Relaxed structures: CdPd5As

In CdPd5As, every Cd atom was replaced by Li or Tl. Each began in the structure of CdPd5As, and the atoms and the lattice relaxed within its symmetry.

CdPd5As (P4/mmm), relaxed in optB86b-vdW (VASP):
{"group": "P4/mmm", "cell": {"a": 4.016, "c": 7.029}, "sites": [["As", "1d", 0.5, 0.5, 0.5], ["Cd", "1a", 0, 0, 0], ["Pd", "1c", 0.5, 0.5, 0], ["Pd", "4i", 0, 0.5, 0.2888]]}

CdPd5As (P4/mmm), relaxed in OFR2 (VASP):
{"group": "P4/mmm", "cell": {"a": 3.991, "c": 6.991}, "sites": [["As", "1d", 0.5, 0.5, 0.5], ["Cd", "1a", 0, 0, 0], ["Pd", "1c", 0.5, 0.5, 0], ["Pd", "4i", 0, 0.5, 0.2887]]}

CdPd5As (P4/mmm), relaxed in SCAN (VASP):
{"group": "P4/mmm", "cell": {"a": 3.989, "c": 7.004}, "sites": [["As", "1d", 0.5, 0.5, 0.5], ["Cd", "1a", 0, 0, 0], ["Pd", "1c", 0.5, 0.5, 0], ["Pd", "4i", 0, 0.5, 0.2913]]}

CdPd5As (P4/mmm), relaxed in HSEsol (our DFT code):
{"group": "P4/mmm", "cell": {"a": 3.968, "c": 6.925}, "sites": [["As", "1d", 0.5, 0.5, 0.5], ["Cd", "1a", 0, 0, 0], ["Pd", "1c", 0.5, 0.5, 0], ["Pd", "4i", 0, 0.5, 0.2921]]}

LiPd5As (P4/mmm), relaxed in r2SCAN (our DFT code):
{"group": "P4/mmm", "cell": {"a": 3.954, "c": 6.881}, "sites": [["As", "1d", 0.5, 0.5, 0.5], ["Li", "1a", 0, 0, 0], ["Pd", "1c", 0.5, 0.5, 0], ["Pd", "4i", 0, 0.5, 0.2818]]}

LiPd5As (P4/mmm), relaxed in PBEsol (our DFT code):
{"group": "P4/mmm", "cell": {"a": 3.918, "c": 6.845}, "sites": [["As", "1d", 0.5, 0.5, 0.5], ["Li", "1a", 0, 0, 0], ["Pd", "1c", 0.5, 0.5, 0], ["Pd", "4i", 0, 0.5, 0.2814]]}

LiPd5As (P4/mmm), relaxed in optB86b-vdW (VASP):
{"group": "P4/mmm", "cell": {"a": 3.947, "c": 6.921}, "sites": [["As", "1d", 0.5, 0.5, 0.5], ["Li", "1a", 0, 0, 0], ["Pd", "1c", 0.5, 0.5, 0], ["Pd", "4i", 0, 0.5, 0.2801]]}

LiPd5As (P4/mmm), relaxed in OFR2 (VASP):
{"group": "P4/mmm", "cell": {"a": 3.92, "c": 6.884}, "sites": [["As", "1d", 0.5, 0.5, 0.5], ["Li", "1a", 0, 0, 0], ["Pd", "1c", 0.5, 0.5, 0], ["Pd", "4i", 0, 0.5, 0.2801]]}

LiPd5As (P4/mmm), relaxed in SCAN (VASP):
{"group": "P4/mmm", "cell": {"a": 3.926, "c": 6.863}, "sites": [["As", "1d", 0.5, 0.5, 0.5], ["Li", "1a", 0, 0, 0], ["Pd", "1c", 0.5, 0.5, 0], ["Pd", "4i", 0, 0.5, 0.2827]]}

LiPd5As (P4/mmm), relaxed in HSE06 (our DFT code):
{"group": "P4/mmm", "cell": {"a": 3.959, "c": 6.862}, "sites": [["As", "1d", 0.5, 0.5, 0.5], ["Li", "1a", 0, 0, 0], ["Pd", "1c", 0.5, 0.5, 0], ["Pd", "4i", 0, 0.5, 0.2851]]}

TlPd5As (P4/mmm), relaxed in optB86b-vdW (VASP):
{"group": "P4/mmm", "cell": {"a": 4.036, "c": 7.111}, "sites": [["As", "1d", 0.5, 0.5, 0.5], ["Pd", "1c", 0.5, 0.5, 0], ["Pd", "4i", 0, 0.5, 0.2918], ["Tl", "1a", 0, 0, 0]]}

TlPd5As (P4/mmm), relaxed in OFR2 (VASP):
{"group": "P4/mmm", "cell": {"a": 4.012, "c": 7.064}, "sites": [["As", "1d", 0.5, 0.5, 0.5], ["Pd", "1c", 0.5, 0.5, 0], ["Pd", "4i", 0, 0.5, 0.2916], ["Tl", "1a", 0, 0, 0]]}

TlPd5As (P4/mmm), relaxed in SCAN (VASP):
{"group": "P4/mmm", "cell": {"a": 4.008, "c": 7.083}, "sites": [["As", "1d", 0.5, 0.5, 0.5], ["Pd", "1c", 0.5, 0.5, 0], ["Pd", "4i", 0, 0.5, 0.2945], ["Tl", "1a", 0, 0, 0]]}

TlPd5As (P4/mmm), relaxed in HSEsol (our DFT code):
{"group": "P4/mmm", "cell": {"a": 3.982, "c": 7.013}, "sites": [["As", "1d", 0.5, 0.5, 0.5], ["Pd", "1c", 0.5, 0.5, 0], ["Pd", "4i", 0, 0.5, 0.2936], ["Tl", "1a", 0, 0, 0]]}

TlPd5As (P4/mmm), relaxed in HSE06 (our DFT code):
{"group": "P4/mmm", "cell": {"a": 4.023, "c": 7.097}, "sites": [["As", "1d", 0.5, 0.5, 0.5], ["Pd", "1c", 0.5, 0.5, 0], ["Pd", "4i", 0, 0.5, 0.2944], ["Tl", "1a", 0, 0, 0]]}

TlPd5As (P4/mmm), held on the lattice of CdPd5As, relaxed in r2SCAN (our DFT code):
{"group": "P4/mmm", "cell": {"a": 4.008, "c": 7.031}, "sites": [["As", "1d", 0.5, 0.5, 0.5], ["Pd", "1c", 0.5, 0.5, 0], ["Pd", "4i", 0, 0.5, 0.2923], ["Tl", "1a", 0, 0, 0]]}

TlPd5As (P4/mmm), held on the lattice of CdPd5As, relaxed in PBEsol (our DFT code):
{"group": "P4/mmm", "cell": {"a": 3.982, "c": 6.953}, "sites": [["As", "1d", 0.5, 0.5, 0.5], ["Pd", "1c", 0.5, 0.5, 0], ["Pd", "4i", 0, 0.5, 0.292], ["Tl", "1a", 0, 0, 0]]}

TlPd5As (P4/mmm), held on the lattice of CdPd5As, relaxed in optB86b-vdW (VASP):
{"group": "P4/mmm", "cell": {"a": 4.016, "c": 7.029}, "sites": [["As", "1d", 0.5, 0.5, 0.5], ["Pd", "1c", 0.5, 0.5, 0], ["Pd", "4i", 0, 0.5, 0.2914], ["Tl", "1a", 0, 0, 0]]}

TlPd5As (P4/mmm), held on the lattice of CdPd5As, relaxed in OFR2 (VASP):
{"group": "P4/mmm", "cell": {"a": 3.991, "c": 6.992}, "sites": [["As", "1d", 0.5, 0.5, 0.5], ["Pd", "1c", 0.5, 0.5, 0], ["Pd", "4i", 0, 0.5, 0.2912], ["Tl", "1a", 0, 0, 0]]}

TlPd5As (P4/mmm), held on the lattice of CdPd5As, relaxed in SCAN (VASP):
{"group": "P4/mmm", "cell": {"a": 3.989, "c": 7.002}, "sites": [["As", "1d", 0.5, 0.5, 0.5], ["Pd", "1c", 0.5, 0.5, 0], ["Pd", "4i", 0, 0.5, 0.2938], ["Tl", "1a", 0, 0, 0]]}

TlPd5As (P4/mmm), held on the lattice of CdPd5As, relaxed in HSE06 (our DFT code):
{"group": "P4/mmm", "cell": {"a": 4.012, "c": 7.003}, "sites": [["As", "1d", 0.5, 0.5, 0.5], ["Pd", "1c", 0.5, 0.5, 0], ["Pd", "4i", 0, 0.5, 0.2936], ["Tl", "1a", 0, 0, 0]]}
